Crystal record: Ti2TaMoSi4 (Pmm2)

The starting structure is that of TiSi (Pmm2), with 1/4 of the Ti replaced by Ta and 1/4 of the Ti replaced by Mo in one ordered arrangement.

We optimised the atoms and lattice with plane-wave PBEsol, keeping the symmetry. For comparison we relaxed it with the machine-learned potential SevenNet-l3i5 and r2SCAN.

Computing times, on virtual CPUs of a shared Intel Xeon (Granite Rapids) server
Method | k-points | One run
PBEsol | 12×5×7 | 97 s on 1 CPU
r2SCAN | 12×5×7 | 64 s on 1 CPU
SevenNet-l3i5 | n/a | under 1 s on 1 CPU
One run is the wall time to compute the 8-atom cell from scratch, at fixed geometry with those k-points, plus any analysis of its bands, orbitals and charges, which differs between methods.

The density of states is a broadened average over interpolated bands, and can be 20% or more from the value at the Fermi level itself.

The crystal is orthorhombic (Pmm2). Its primitive cell in extended XYZ format, in Å:
8
Lattice="2.9961 0 0 0 8.065 0 0 0 4.8823" pbc="T T T"
Si 0 6.023 3.101
Si 0 2.042 3.101
Si 1.498 2.081 0.592
Si 1.498 5.984 0.592
Ti 1.498 4.032 2.315
Ti 0 0 4.761
Mo 0 4.032 4.755
Ta 1.498 0 2.295

Property | PBEsol | SevenNet-l3i5 | r2SCAN
Formation energy (eV/atom) | −0.465 | −0.470 | −0.369
Volume per atom (Å³) | 14.75 | 15.17 | 14.94
Bulk modulus (GPa) | n/a | 140 | n/a
Density of states at E_F (states/eV per atom) | 0.44 | n/a | 0.43

It has no band gap in PBEsol.

At 0 K, SevenNet-l3i5 finds it unstable, with imaginary vibration in a supercell of 64 atoms (down to 45i cm⁻¹).